Relaxed structures: Pb2CdSnSe4

One point defect at a time was put into Pb2CdSnSe4: Se vacancy (next to 3 Cd and 3 Pb); Pb-on-Sn antisite. The perfect cell has 32 atoms. Its lattice was held, and the atoms relaxed.

A neutral Se vacancy (next to 3 Cd and 3 Pb) in Pb2CdSnSe4 (R-3m), 32-atom cell, relaxed in HSE06:
{"group": "R3m", "cell": {"a": 8.514, "c": 41.562}, "sites": [["Cd", "3a", 0, 0, 0.9961], ["Cd", "9b", 0.029, 0.5145, 0.0024], ["Pb", "3a", 0, 0, 0.2518], ["Pb", "3a", 0, 0, 0.7445], ["Pb", "9b", 0.011, 0.5055, 0.749], ["Pb", "9b", 0.0464, 0.5232, 0.2541], ["Se", "3a", 0, 0, 0.1237], ["Se", "3a", 0, 0, 0.374], ["Se", "3a", 0, 0, 0.8723], ["Se", "9b", 0.0096, 0.5048, 0.3663], ["Se", "9b", 0.1667, 0.3334, 0.4579], ["Se", "9b", 0.1688, 0.3377, 0.2085], ["Se", "9b", 0.1699, 0.3397, 0.9633], ["Sn", "3a", 0, 0, 0.4989], ["Sn", "9b", 0.0156, 0.5078, 0.5011]]}

A neutral Se vacancy (next to 3 Cd and 3 Pb) in Pb2CdSnSe4 (R-3m), 32-atom cell, relaxed in PBEsol:
{"group": "R3m", "cell": {"a": 8.418, "c": 41.104}, "sites": [["Cd", "3a", 0, 0, 0.0016], ["Cd", "9b", 0.1763, 0.3527, 0.3322], ["Pb", "3a", 0, 0, 0.2539], ["Pb", "3a", 0, 0, 0.749], ["Pb", "9b", 0.1707, 0.3414, 0.5848], ["Pb", "9b", 0.1807, 0.3613, 0.0791], ["Se", "3a", 0, 0, 0.1223], ["Se", "3a", 0, 0, 0.6276], ["Se", "3a", 0, 0, 0.8735], ["Se", "9b", 0.0017, 0.5008, 0.1257], ["Se", "9b", 0.0026, 0.5013, 0.3707], ["Se", "9b", 0.1667, 0.3334, 0.2089], ["Se", "9b", 0.1704, 0.3409, 0.967], ["Sn", "3a", 0, 0, 0.5015], ["Sn", "9b", 0.1712, 0.3424, 0.8319]]}

A neutral Se vacancy (next to 3 Cd and 3 Pb) in Pb2CdSnSe4 (R-3m), 32-atom cell, relaxed in r2SCAN:
{"group": "R3m", "cell": {"a": 8.507, "c": 41.665}, "sites": [["Cd", "3a", 0, 0, 0.9968], ["Cd", "9b", 0.0268, 0.5134, 0.0021], ["Pb", "3a", 0, 0, 0.2516], ["Pb", "3a", 0, 0, 0.7447], ["Pb", "9b", 0.01, 0.505, 0.7491], ["Pb", "9b", 0.0441, 0.522, 0.2546], ["Se", "3a", 0, 0, 0.1241], ["Se", "3a", 0, 0, 0.3734], ["Se", "3a", 0, 0, 0.8731], ["Se", "9b", 0, 0.5, 0.1245], ["Se", "9b", 0.0095, 0.5047, 0.366], ["Se", "9b", 0.1685, 0.3371, 0.2082], ["Se", "9b", 0.1693, 0.3386, 0.963], ["Sn", "3a", 0, 0, 0.4986], ["Sn", "9b", 0.0137, 0.5069, 0.5016]]}

A neutral Pb-on-Sn antisite in Pb2CdSnSe4 (R-3m), 32-atom cell, relaxed in HSE06:
{"group": "R-3m", "cell": {"a": 8.514, "c": 41.562}, "sites": [["Cd", "3a", 0, 0, 0], ["Cd", "9e", 0, 0.5, 0], ["Pb", "3b", 0, 0, 0.5], ["Pb", "6c", 0, 0, 0.2531], ["Pb", "18h", 0.0003, 0.5002, 0.7476], ["Se", "6c", 0, 0, 0.1252], ["Se", "6c", 0, 0, 0.3699], ["Se", "18h", 0.0009, 0.5005, 0.6303], ["Se", "18h", 0.0044, 0.5022, 0.8754], ["Sn", "9d", 0, 0.5, 0.5]]}

A neutral Pb-on-Sn antisite in Pb2CdSnSe4 (R-3m), 32-atom cell, relaxed in PBEsol:
{"group": "R-3m", "cell": {"a": 8.418, "c": 41.104}, "sites": [["Cd", "3a", 0, 0, 0], ["Cd", "9e", 0, 0.5, 0], ["Pb", "3b", 0, 0, 0.5], ["Pb", "6c", 0, 0, 0.2533], ["Pb", "18h", 0.0002, 0.5001, 0.7476], ["Se", "6c", 0, 0, 0.1252], ["Se", "6c", 0, 0, 0.3696], ["Se", "18h", 0.0012, 0.5006, 0.6306], ["Se", "18h", 0.005, 0.5025, 0.8754], ["Sn", "9d", 0, 0.5, 0.5]]}

A neutral Pb-on-Sn antisite in Pb2CdSnSe4 (R-3m), 32-atom cell, relaxed in r2SCAN:
{"group": "R-3m", "cell": {"a": 8.507, "c": 41.665}, "sites": [["Cd", "3a", 0, 0, 0], ["Cd", "9e", 0, 0.5, 0], ["Pb", "3b", 0, 0, 0.5], ["Pb", "6c", 0, 0, 0.2531], ["Pb", "18h", 0.0003, 0.5002, 0.7476], ["Se", "6c", 0, 0, 0.1252], ["Se", "6c", 0, 0, 0.3698], ["Se", "18h", 0.001, 0.5005, 0.6304], ["Se", "18h", 0.0046, 0.5023, 0.8754], ["Sn", "9d", 0, 0.5, 0.5]]}
